Relaxed structures: Mg4CuO5

Films of Mg4CuO5 with (110) faces were cut to different thicknesses. Each has the bulk's composition, and bare surfaces. Indices refer to the conventional cell of the ordered crystal (I4/mmm). On the cubic axes of the simpler crystal in which Mg and Cu aren't told apart, (110) is of the type {100}. The in-plane lattice was held at the bulk's, and all atoms relaxed.

The (110) surface of Mg4CuO5 (I4/mmm), 4.2 Å film, spin-polarized, relaxed in r2SCAN:
20
Lattice="10.6509 -0.0131 0 -0.8306 4.1365 0 0 0 15.1071" pbc="T T F"
O 0 0 6.289
Cu -0.415 2.068 6.388
Mg 1.965 0.395 6.518
O 4.071 0.817 6.486
Mg 6.158 1.237 6.536
O 8.254 1.657 6.491
O 1.566 2.466 6.491
Mg 3.662 2.887 6.536
O 5.75 3.306 6.486
Mg 7.855 3.729 6.518
O 1.981 0.398 8.616
Mg 4.077 0.819 8.571
O 6.165 1.238 8.621
Mg 8.271 1.661 8.589
Mg 1.55 2.463 8.589
O 3.655 2.886 8.621
Mg 5.743 3.305 8.571
O 7.839 3.726 8.616
Cu 0 0 8.719
O -0.415 2.068 8.818

The (110) surface of Mg4CuO5 (I4/mmm), 4.2 Å film, spin-polarized, relaxed in PBEsol (doubtful):
20
Lattice="10.7033 -0.0002 0 -0.8296 4.1319 0 0 0 15.1071" pbc="T T F"
O 0 0 6.211
Cu -0.415 2.066 6.339
Mg 1.94 0.39 6.516
O 4.079 0.819 6.485
Mg 6.199 1.245 6.537
O 8.33 1.673 6.483
O 1.543 2.459 6.483
Mg 3.674 2.887 6.537
O 5.794 3.313 6.485
Mg 7.933 3.742 6.516
O 1.958 0.393 8.624
Mg 4.089 0.821 8.57
O 6.209 1.247 8.622
Mg 8.348 1.676 8.591
Mg 1.526 2.456 8.591
O 3.664 2.885 8.622
Mg 5.785 3.311 8.57
O 7.915 3.739 8.624
Cu 0 0 8.768
O -0.415 2.066 8.896

The (110) surface of Mg4CuO5 (I4/mmm), 6.3 Å film, spin-polarized, relaxed in r2SCAN:
30
Lattice="10.6509 -0.0131 0 -0.8306 4.1365 0 0 0 17.2142" pbc="T T F"
Cu -0.415 2.068 6.396
O 0 0 6.481
Mg 2.007 0.403 6.518
O 4.082 0.82 6.498
Mg 6.151 1.235 6.533
O 8.216 1.65 6.47
O 1.604 2.474 6.47
Mg 3.669 2.888 6.533
O 5.738 3.304 6.498
Mg 7.813 3.72 6.518
Cu 0 0 8.607
O 2.008 0.403 8.607
Mg 4.086 0.82 8.607
O 6.164 1.238 8.607
Mg 8.273 1.661 8.607
O -0.415 2.068 8.607
Mg 1.547 2.462 8.607
O 3.656 2.886 8.607
Mg 5.735 3.303 8.607
O 7.812 3.72 8.607
O 0 0 10.733
Mg 2.007 0.403 10.696
O 4.082 0.82 10.717
Mg 6.151 1.235 10.681
O 8.216 1.65 10.745
O 1.604 2.474 10.745
Mg 3.669 2.888 10.681
O 5.738 3.304 10.717
Mg 7.813 3.72 10.696
Cu -0.415 2.068 10.818

The (110) surface of Mg4CuO5 (I4/mmm), 6.3 Å film, spin-polarized, relaxed in PBEsol (doubtful):
30
Lattice="10.7033 -0.0002 0 -0.8296 4.1319 0 0 0 17.2142" pbc="T T F"
O 0 0 6.447
Cu -0.415 2.066 6.404
Mg 2.007 0.403 6.52
O 4.1 0.823 6.483
Mg 6.182 1.241 6.527
O 8.28 1.663 6.462
O 1.593 2.469 6.462
Mg 3.691 2.89 6.527
O 5.774 3.309 6.483
Mg 7.867 3.729 6.52
Cu 0 0 8.607
O 2.046 0.411 8.607
Mg 4.104 0.824 8.607
O 6.194 1.244 8.607
Mg 8.319 1.67 8.607
O -0.415 2.066 8.607
Mg 1.554 2.461 8.607
O 3.68 2.888 8.607
Mg 5.769 3.308 8.607
O 7.827 3.721 8.607
Mg 2.007 0.403 10.694
O 4.1 0.823 10.731
Mg 6.182 1.241 10.687
Mg 3.691 2.89 10.687
O 5.774 3.309 10.731
Mg 7.867 3.729 10.694
O 0 0 10.768
O 8.28 1.663 10.752
Cu -0.415 2.066 10.811
O 1.593 2.469 10.752

The (110) surface of Mg4CuO5 (I4/mmm), 8.4 Å film, spin-polarized, relaxed in r2SCAN:
40
Lattice="10.6509 -0.0131 0 -0.8306 4.1365 0 0 0 19.3214" pbc="T T F"
Cu -0.415 2.068 6.414
O 0 0 6.523
Mg 2.017 0.405 6.534
O 4.085 0.82 6.488
Mg 6.146 1.234 6.533
O 8.218 1.65 6.491
O 1.602 2.473 6.491
Mg 3.675 2.889 6.533
O 5.735 3.303 6.488
Mg 7.804 3.719 6.534
Cu 0 0 8.58
O 2.048 0.411 8.607
Mg 4.092 0.822 8.608
O 6.151 1.235 8.612
Mg 8.239 1.654 8.606
Mg 1.582 2.469 8.606
O 3.67 2.888 8.612
Mg 5.728 3.302 8.608
O 7.772 3.712 8.607
O -0.415 2.068 8.74
O 0 0 10.581
Mg 1.997 0.401 10.716
O 4.085 0.82 10.709
Mg 6.144 1.234 10.714
O 8.187 1.644 10.714
Cu -0.415 2.068 10.741
O 1.633 2.48 10.714
Mg 3.677 2.89 10.714
O 5.735 3.303 10.709
Mg 7.823 3.722 10.716
O 2.018 0.405 12.83
Mg 4.09 0.821 12.789
O 6.151 1.235 12.834
Mg 8.219 1.65 12.788
O -0.415 2.068 12.798
Mg 1.601 2.473 12.788
O 3.67 2.888 12.834
Mg 5.73 3.302 12.789
O 7.803 3.718 12.83
Cu 0 0 12.907

The (110) surface of Mg4CuO5 (I4/mmm), 8.4 Å film, spin-polarized, relaxed in PBEsol (doubtful):
40
Lattice="10.7033 -0.0002 0 -0.8296 4.1319 0 0 0 19.3214" pbc="T T F"
Cu -0.415 2.066 6.433
O 0 0 6.497
Mg 2.016 0.405 6.533
O 4.099 0.823 6.467
Mg 6.178 1.24 6.524
O 8.293 1.665 6.484
O 1.58 2.467 6.484
Mg 3.695 2.891 6.524
O 5.775 3.309 6.467
Mg 7.858 3.727 6.533
Cu 0 0 8.564
O 2.076 0.417 8.603
Mg 4.113 0.826 8.604
O 6.179 1.241 8.602
Mg 8.289 1.664 8.612
Mg 1.585 2.467 8.612
O 3.695 2.891 8.602
Mg 5.761 3.306 8.604
O 7.797 3.715 8.603
O -0.415 2.066 8.743
O 0 0 10.578
Mg 1.999 0.401 10.709
O 4.109 0.825 10.719
Mg 6.176 1.24 10.718
O 8.212 1.649 10.718
O 1.661 2.483 10.718
Mg 3.698 2.892 10.718
O 5.764 3.307 10.719
Mg 7.874 3.73 10.709
Cu -0.415 2.066 10.757
O 1.995 0.401 12.837
Mg 4.11 0.825 12.798
Mg 8.273 1.661 12.789
O -0.415 2.066 12.824
Mg 1.601 2.471 12.789
Mg 5.763 3.306 12.798
O 7.879 3.731 12.837
Cu 0 0 12.889
O 6.19 1.243 12.854
O 3.684 2.889 12.854
